Crystal record: HgIn2PbI3Cl (P-1)

HgIn2PbI3Cl was modelled from HgIn2PbCl4 (C2/m) by replacing 75% of the Cl by I in an ordered pattern, then rearranging the I and Cl atoms into a pattern of space group P1.

The geometry is from r2SCAN (VASP, 450 eV cutoff) under symmetry constraints. Single-point runs followed with the hybrid HSE06 (VASP). Values from PBEsol (VASP) follow a separate relaxation.

Computing times, on virtual CPUs of a shared Intel Xeon server
Method | k-points | One run
r2SCAN (VASP) | 5×4×3 | 5.3 min on 16 CPUs
PBEsol (VASP) | 5×4×3 | 4.4 min on 8 CPUs
HSE06 (VASP) | 3×2×2 | 10 min on 16 CPUs
One run is the wall time to compute the 16-atom cell from scratch, at fixed geometry with those k-points, plus any analysis of its bands, orbitals and charges, which differs between methods.

Spin-orbit coupling is left out of the properties listed below, though the crystal holds Hg, I and Pb. The formation energy's elemental references include the I2 molecule.

Triclinic, P-1 (No. 2), with a = 7.225 Å, b = 9.112 Å, c = 10.274 Å, α = 103.0°, β = 104.8°, γ = 106.1°
I 2i (0.991, 0.074, 0.3206), 2i (0.014, 0.585, 0.3252), 2i (0.350, 0.842, 0.0713)
Cl 2i (0.279, 0.332, 0.0778)
In 2i (0.331, 0.250, 0.6567), 2i (0.637, 0.258, 0.2819)
Hg 1f (1/2, 0, 1/2), 1h (1/2, 1/2, 1/2)
Pb 1a (0, 0, 0), 1c (0, 1/2, 0)

Method | Band gap (eV) | Formation energy (eV/atom) | Volume per atom (Å³) | Harmonic-mean electron mass (m_e)
r2SCAN | 1.18 | −0.728 | 37.22 | 0.315
HSE06 | 1.31 | n/a | n/a | n/a
PBEsol | 0.66 | −0.625 | 34.24 | 0.250

In r2SCAN the gap is direct in this ordered cell; the valence edge is mainly In s, I p and Hg s; the conduction edge is mainly In p and Hg p.

At 0 K, the machine-learned potential MACE-MPA-0 finds a vibration that is very soft or unstable. In r2SCAN another ordering, of space group P1, lies 11 meV/atom lower.